Relaxed structures: TaPtSSe3

In TaPtSSe3, one Se atom in 12 (site 3 of 3) was replaced by Cl, As or Sb. All runs used one cell of 24 atoms, in which the atoms and the lattice relaxed.

Cl substituting for Se (site 3 of 3) in TaPtSSe3 (P3m1), 1 in 12, relaxed in r2SCAN+D3(BJ):
{"group": "P3m1", "cell": {"a": 7.107, "c": 11.756}, "sites": [["Cl", "1a", 0, 0, 0.3755], ["Pt", "1b", "1/3", "2/3", 0.496], ["Pt", "3d", 0.3398, 0.1699, 0.4989], ["S", "1c", "2/3", "1/3", 0.129], ["S", "3d", 0.1673, 0.3346, 0.1293], ["Se", "1a", 0, 0, 0.871], ["Se", "1c", "2/3", "1/3", 0.6128], ["Se", "3d", 0.1676, 0.3351, 0.6167], ["Se", "3d", 0.5003, 0.0006, 0.3775], ["Se", "3d", 0.5008, 0.0017, 0.8712], ["Ta", "1b", "1/3", "2/3", 0.0069], ["Ta", "3d", 0.3314, 0.1657, 0.0094]]}

Cl substituting for Se (site 3 of 3) in TaPtSSe3 (P3m1), 1 in 12, relaxed in rVV10:
{"group": "P3m1", "cell": {"a": 7.243, "c": 11.727}, "sites": [["Cl", "1a", 0, 0, 0.3717], ["Pt", "1b", "1/3", "2/3", 0.496], ["Pt", "3d", 0.3399, 0.17, 0.4992], ["S", "1c", "2/3", "1/3", 0.1295], ["S", "3d", 0.1677, 0.3354, 0.1311], ["Se", "1a", 0, 0, 0.868], ["Se", "1c", "2/3", "1/3", 0.6159], ["Se", "3d", 0.1676, 0.3352, 0.6197], ["Se", "3d", 0.5004, 0.0008, 0.3746], ["Se", "3d", 0.5012, 0.0024, 0.8693], ["Ta", "1b", "1/3", "2/3", 0.0062], ["Ta", "3d", 0.3283, 0.1642, 0.0104]]}

Cl substituting for Se (site 3 of 3) in TaPtSSe3 (P3m1), 1 in 12, relaxed in r2SCAN+rVV10:
{"group": "P3m1", "cell": {"a": 7.109, "c": 11.814}, "sites": [["Cl", "1a", 0, 0, 0.3758], ["Pt", "1b", "1/3", "2/3", 0.4959], ["Pt", "3d", 0.3399, 0.17, 0.4989], ["S", "1c", "2/3", "1/3", 0.1287], ["S", "3d", 0.1673, 0.3345, 0.1289], ["Se", "1a", 0, 0, 0.8715], ["Se", "1c", "2/3", "1/3", 0.6124], ["Se", "3d", 0.1676, 0.3351, 0.6163], ["Se", "3d", 0.5003, 0.0007, 0.3779], ["Se", "3d", 0.5008, 0.0016, 0.8716], ["Ta", "1b", "1/3", "2/3", 0.0069], ["Ta", "3d", 0.3315, 0.1657, 0.0094]]}

Cl substituting for Se (site 3 of 3) in TaPtSSe3 (P3m1), 1 in 12, relaxed in HSE06+D3(BJ):
{"group": "P3m1", "cell": {"a": 7.012, "c": 11.156}, "sites": [["Cl", "1a", 0, 0, 0.3725], ["Pt", "1b", "1/3", "2/3", 0.4971], ["Pt", "3d", 0.3373, 0.1686, 0.4995], ["S", "1c", "2/3", "1/3", 0.1352], ["S", "3d", 0.1676, 0.3353, 0.1366], ["Se", "1a", 0, 0, 0.8617], ["Se", "1c", "2/3", "1/3", 0.6169], ["Se", "3d", 0.1677, 0.3355, 0.6241], ["Se", "3d", 0.5003, 0.0005, 0.3722], ["Se", "3d", 0.5012, 0.0024, 0.8626], ["Ta", "1b", "1/3", "2/3", 0.0056], ["Ta", "3d", 0.3291, 0.1645, 0.0088]]}

As substituting for Se (site 3 of 3) in TaPtSSe3 (P3m1), 1 in 12, relaxed in r2SCAN+D3(BJ):
{"group": "P3m1", "cell": {"a": 7.106, "c": 11.742}, "sites": [["As", "1a", 0, 0, 0.377], ["Pt", "1b", "1/3", "2/3", 0.4943], ["Pt", "3d", 0.3343, 0.1671, 0.4934], ["S", "1c", "2/3", "1/3", 0.1311], ["S", "3d", 0.1658, 0.3316, 0.1316], ["Se", "1a", 0, 0, 0.8723], ["Se", "1c", "2/3", "1/3", 0.6287], ["Se", "3d", 0.0006, 0.5003, 0.8727], ["Se", "3d", 0.1653, 0.3306, 0.6113], ["Se", "3d", 0.5001, 0.0002, 0.3756], ["Ta", "1b", "1/3", "2/3", 0.0121], ["Ta", "3d", 0.3341, 0.1671, 0.0101]]}

As substituting for Se (site 3 of 3) in TaPtSSe3 (P3m1), 1 in 12, relaxed in rVV10:
{"group": "P3m1", "cell": {"a": 7.237, "c": 11.76}, "sites": [["As", "1a", 0, 0, 0.3739], ["Pt", "1b", "1/3", "2/3", 0.4946], ["Pt", "3d", 0.3342, 0.1671, 0.4935], ["S", "1c", "2/3", "1/3", 0.1323], ["S", "3d", 0.1658, 0.3317, 0.1326], ["Se", "1a", 0, 0, 0.8706], ["Se", "1c", "2/3", "1/3", 0.6325], ["Se", "3d", 0.0006, 0.5003, 0.8707], ["Se", "3d", 0.1652, 0.3305, 0.6142], ["Se", "3d", 0.5001, 0.0002, 0.3732], ["Ta", "1b", "1/3", "2/3", 0.0125], ["Ta", "3d", 0.3346, 0.1673, 0.0103]]}

As substituting for Se (site 3 of 3) in TaPtSSe3 (P3m1), 1 in 12, relaxed in r2SCAN+rVV10:
{"group": "P3m1", "cell": {"a": 7.105, "c": 11.831}, "sites": [["As", "1a", 0, 0, 0.3774], ["Pt", "1b", "1/3", "2/3", 0.4944], ["Pt", "3d", 0.3343, 0.1671, 0.4934], ["S", "1c", "2/3", "1/3", 0.1306], ["S", "3d", 0.1658, 0.3317, 0.131], ["Se", "1a", 0, 0, 0.873], ["Se", "1c", "2/3", "1/3", 0.6282], ["Se", "3d", 0.0006, 0.5003, 0.8735], ["Se", "3d", 0.1653, 0.3305, 0.6107], ["Se", "3d", 0.5, 0.0001, 0.3761], ["Ta", "1b", "1/3", "2/3", 0.0121], ["Ta", "3d", 0.334, 0.167, 0.0101]]}

As substituting for Se (site 3 of 3) in TaPtSSe3 (P3m1), 1 in 12, relaxed in HSE06+D3(BJ):
{"group": "P3m1", "cell": {"a": 7.029, "c": 11.013}, "sites": [["As", "1a", 0, 0, 0.3713], ["Pt", "1b", "1/3", "2/3", 0.4951], ["Pt", "3d", 0.3349, 0.1675, 0.4947], ["S", "1c", "2/3", "1/3", 0.1389], ["S", "3d", 0.1653, 0.3305, 0.1403], ["Se", "1a", 0, 0, 0.8619], ["Se", "1c", "2/3", "1/3", 0.6354], ["Se", "3d", 0.0002, 0.5001, 0.8626], ["Se", "3d", 0.1653, 0.3306, 0.6184], ["Se", "3d", 0.5002, 0.0004, 0.3704], ["Ta", "1b", "1/3", "2/3", 0.0112], ["Ta", "3d", 0.3334, 0.1667, 0.009]]}

Sb substituting for Se (site 3 of 3) in TaPtSSe3 (P3m1), 1 in 12, relaxed in r2SCAN+D3(BJ):
{"group": "P3m1", "cell": {"a": 7.115, "c": 11.939}, "sites": [["Pt", "1b", "1/3", "2/3", 0.4973], ["Pt", "3d", 0.3398, 0.1699, 0.4978], ["S", "1c", "2/3", "1/3", 0.1274], ["S", "3d", 0.1661, 0.3321, 0.1268], ["Sb", "1a", 0, 0, 0.3646], ["Se", "1a", 0, 0, 0.8727], ["Se", "1c", "2/3", "1/3", 0.6381], ["Se", "3d", 0.0004, 0.5002, 0.8727], ["Se", "3d", 0.165, 0.33, 0.6117], ["Se", "3d", 0.5001, 0.0002, 0.3802], ["Ta", "1b", "1/3", "2/3", 0.009], ["Ta", "3d", 0.3348, 0.1674, 0.0078]]}

Sb substituting for Se (site 3 of 3) in TaPtSSe3 (P3m1), 1 in 12, relaxed in rVV10:
{"group": "P3m1", "cell": {"a": 7.246, "c": 11.945}, "sites": [["Pt", "1b", "1/3", "2/3", 0.4975], ["Pt", "3d", 0.3396, 0.1698, 0.4978], ["S", "1c", "2/3", "1/3", 0.1292], ["S", "3d", 0.166, 0.3321, 0.128], ["Sb", "1a", 0, 0, 0.361], ["Se", "1a", 0, 0, 0.8712], ["Se", "1c", "2/3", "1/3", 0.6414], ["Se", "3d", 0.0006, 0.5003, 0.8707], ["Se", "3d", 0.165, 0.3299, 0.6146], ["Se", "3d", 0.5001, 0.0002, 0.3774], ["Ta", "1b", "1/3", "2/3", 0.01], ["Ta", "3d", 0.3363, 0.1681, 0.0081]]}

Sb substituting for Se (site 3 of 3) in TaPtSSe3 (P3m1), 1 in 12, relaxed in r2SCAN+rVV10:
{"group": "P3m1", "cell": {"a": 7.115, "c": 12.027}, "sites": [["Pt", "1b", "1/3", "2/3", 0.4974], ["Pt", "3d", 0.3399, 0.1699, 0.4978], ["S", "1c", "2/3", "1/3", 0.1268], ["S", "3d", 0.1661, 0.3322, 0.1262], ["Sb", "1a", 0, 0, 0.3653], ["Se", "1a", 0, 0, 0.8733], ["Se", "1c", "2/3", "1/3", 0.6375], ["Se", "3d", 0.0004, 0.5002, 0.8733], ["Se", "3d", 0.165, 0.33, 0.6111], ["Se", "3d", 0.5, 0.0001, 0.3808], ["Ta", "1b", "1/3", "2/3", 0.0089], ["Ta", "3d", 0.3348, 0.1674, 0.0077]]}

Sb substituting for Se (site 3 of 3) in TaPtSSe3 (P3m1), 1 in 12, relaxed in HSE06+D3(BJ):
{"group": "P3m1", "cell": {"a": 7.019, "c": 11.277}, "sites": [["Pt", "1b", "1/3", "2/3", 0.4975], ["Pt", "3d", 0.3408, 0.1704, 0.4983], ["S", "1c", "2/3", "1/3", 0.136], ["S", "3d", 0.1656, 0.3312, 0.1353], ["Sb", "1a", 0, 0, 0.3579], ["Se", "1a", 0, 0, 0.8641], ["Se", "1c", "2/3", "1/3", 0.6453], ["Se", "3d", 0, 0.5, 0.3739], ["Se", "3d", 0.0002, 0.5001, 0.8637], ["Se", "3d", 0.165, 0.33, 0.6181], ["Ta", "1b", "1/3", "2/3", 0.0089], ["Ta", "3d", 0.3353, 0.1677, 0.0074]]}
